Relaxed structures: PtNiAl2

Films of PtNiAl2 with (100) faces were cut to different thicknesses. Each has the bulk's composition, and bare surfaces. Indices refer to the conventional cell of the ordered crystal (Pmn21). The in-plane lattice was held at the bulk's, and all atoms relaxed.

The (100) surface of PtNiAl2 (Pmn21), 4.1 Å film, relaxed in PBE (VASP):
8
Lattice="5.2185 0 0 0 5.2053 0 0 0 15.0712" pbc="T T F"
Pt 3.543 0.755 6.476
Al 3.11 3.267 6.518
Ni 0.931 1.801 6.565
Al 0.557 4.587 6.57
Al 4.662 1.984 8.502
Ni 4.288 4.404 8.507
Al 2.108 0.664 8.554
Pt 1.675 3.358 8.596
